Relaxed structures: WAl5

In WAl5, one W atom in 6 was replaced by Cr, Hf or Re. All runs used one cell of 36 atoms, in which the atoms and the lattice relaxed.

Cr substituting for W in WAl5 (P6322), 1 in 6, relaxed in r2SCAN:
{"group": "P321", "cell": {"a": 8.409, "c": 8.812}, "sites": [["Al", "1a", 0, 0, 0], ["Al", "2d", "1/3", "2/3", 0.0002], ["Al", "3e", 0, 0.6677, 0], ["Al", "3f", 0, 0.3315, 0.5], ["Al", "3f", 0, 0.6691, 0.5], ["Al", "6g", 0.1068, 0.2182, 0.2529], ["Al", "6g", 0.1122, 0.5542, 0.2504], ["Al", "6g", 0.2206, 0.4453, 0.7497], ["Cr", "1b", 0, 0, 0.5], ["W", "2d", "1/3", "2/3", 0.5], ["W", "3e", 0, 0.3337, 0]]}

Cr substituting for W in WAl5 (P6322), 1 in 6, relaxed in PBEsol:
{"group": "P321", "cell": {"a": 8.421, "c": 8.81}, "sites": [["Al", "1a", 0, 0, 0], ["Al", "2d", "1/3", "2/3", 0.0001], ["Al", "3e", 0, 0.6678, 0], ["Al", "3f", 0, 0.3317, 0.5], ["Al", "3f", 0, 0.6689, 0.5], ["Al", "6g", 0.1062, 0.2179, 0.2531], ["Al", "6g", 0.1125, 0.5539, 0.2503], ["Al", "6g", 0.2203, 0.4456, 0.7496], ["Cr", "1b", 0, 0, 0.5], ["W", "2d", "1/3", "2/3", 0.4999], ["W", "3e", 0, 0.3336, 0]]}

Cr substituting for W in WAl5 (P6322), 1 in 6, relaxed in HSE06:
{"group": "P321", "cell": {"a": 8.425, "c": 8.808}, "sites": [["Al", "1a", 0, 0, 0], ["Al", "2d", "1/3", "2/3", 0.0003], ["Al", "3e", 0, 0.6677, 0], ["Al", "3f", 0, 0.3312, 0.5], ["Al", "3f", 0, 0.6694, 0.5], ["Al", "6g", 0.1061, 0.2177, 0.253], ["Al", "6g", 0.1125, 0.5538, 0.2505], ["Al", "6g", 0.2203, 0.4457, 0.7498], ["Cr", "1b", 0, 0, 0.5], ["W", "2d", "1/3", "2/3", 0.5], ["W", "3e", 0, 0.3338, 0]]}

Hf substituting for W in WAl5 (P6322), 1 in 6, relaxed in r2SCAN:
{"group": "P321", "cell": {"a": 8.477, "c": 8.901}, "sites": [["Al", "1a", 0, 0, 0], ["Al", "2d", "1/3", "2/3", 0.9966], ["Al", "3e", 0, 0.6665, 0], ["Al", "3f", 0, 0.3375, 0.5], ["Al", "3f", 0, 0.6611, 0.5], ["Al", "6g", 0.1095, 0.2251, 0.2467], ["Al", "6g", 0.1139, 0.556, 0.2474], ["Al", "6g", 0.2192, 0.4409, 0.7475], ["Hf", "1b", 0, 0, 0.5], ["W", "2d", "1/3", "2/3", 0.4992], ["W", "3e", 0, 0.3348, 0]]}

Hf substituting for W in WAl5 (P6322), 1 in 6, relaxed in PBEsol:
{"group": "P321", "cell": {"a": 8.486, "c": 8.901}, "sites": [["Al", "1a", 0, 0, 0], ["Al", "2d", "1/3", "2/3", 0.9968], ["Al", "3e", 0, 0.6664, 0], ["Al", "3f", 0, 0.3374, 0.5], ["Al", "3f", 0, 0.6612, 0.5], ["Al", "6g", 0.1088, 0.2246, 0.2467], ["Al", "6g", 0.1142, 0.5557, 0.2474], ["Al", "6g", 0.219, 0.4416, 0.7477], ["Hf", "1b", 0, 0, 0.5], ["W", "2d", "1/3", "2/3", 0.4993], ["W", "3e", 0, 0.3348, 0]]}

Hf substituting for W in WAl5 (P6322), 1 in 6, relaxed in HSE06:
{"group": "P321", "cell": {"a": 8.499, "c": 8.903}, "sites": [["Al", "1a", 0, 0, 0], ["Al", "2d", "1/3", "2/3", 0.9964], ["Al", "3e", 0, 0.6665, 0], ["Al", "3f", 0, 0.3374, 0.5], ["Al", "3f", 0, 0.6607, 0.5], ["Al", "6g", 0.1086, 0.2249, 0.2465], ["Al", "6g", 0.1144, 0.556, 0.2472], ["Al", "6g", 0.2188, 0.4409, 0.7473], ["Hf", "1b", 0, 0, 0.5], ["W", "2d", "1/3", "2/3", 0.4994], ["W", "3e", 0, 0.3351, 0]]}

Re substituting for W in WAl5 (P6322), 1 in 6, relaxed in r2SCAN:
{"group": "P321", "cell": {"a": 8.424, "c": 8.805}, "sites": [["Al", "1a", 0, 0, 0], ["Al", "2d", "1/3", "2/3", 0.0007], ["Al", "3e", 0, 0.6668, 0], ["Al", "3f", 0, 0.3336, 0.5], ["Al", "3f", 0, 0.6675, 0.5], ["Al", "6g", 0.1079, 0.2198, 0.2508], ["Al", "6g", 0.1125, 0.5541, 0.2506], ["Al", "6g", 0.2209, 0.4469, 0.7504], ["Re", "1b", 0, 0, 0.5], ["W", "2d", "1/3", "2/3", 0.5001], ["W", "3e", 0, 0.3342, 0]]}

Re substituting for W in WAl5 (P6322), 1 in 6, relaxed in PBEsol:
{"group": "P321", "cell": {"a": 8.435, "c": 8.804}, "sites": [["Al", "1a", 0, 0, 0], ["Al", "2d", "1/3", "2/3", 0.0006], ["Al", "3e", 0, 0.6668, 0], ["Al", "3f", 0, 0.3336, 0.5], ["Al", "3f", 0, 0.6674, 0.5], ["Al", "6g", 0.1075, 0.2196, 0.2508], ["Al", "6g", 0.1128, 0.5538, 0.2505], ["Al", "6g", 0.2205, 0.447, 0.7503], ["Re", "1b", 0, 0, 0.5], ["W", "2d", "1/3", "2/3", 0.5], ["W", "3e", 0, 0.3341, 0]]}

Re substituting for W in WAl5 (P6322), 1 in 6, relaxed in HSE06:
{"group": "P321", "cell": {"a": 8.444, "c": 8.798}, "sites": [["Al", "1a", 0, 0, 0], ["Al", "2d", "1/3", "2/3", 0.0007], ["Al", "3e", 0, 0.6667, 0], ["Al", "3f", 0, 0.3337, 0.5], ["Al", "3f", 0, 0.6675, 0.5], ["Al", "6g", 0.1074, 0.2195, 0.2508], ["Al", "6g", 0.1129, 0.5537, 0.2506], ["Al", "6g", 0.2203, 0.4472, 0.7503], ["Re", "1b", 0, 0, 0.5], ["W", "2d", "1/3", "2/3", 0.5001], ["W", "3e", 0, 0.3344, 0]]}
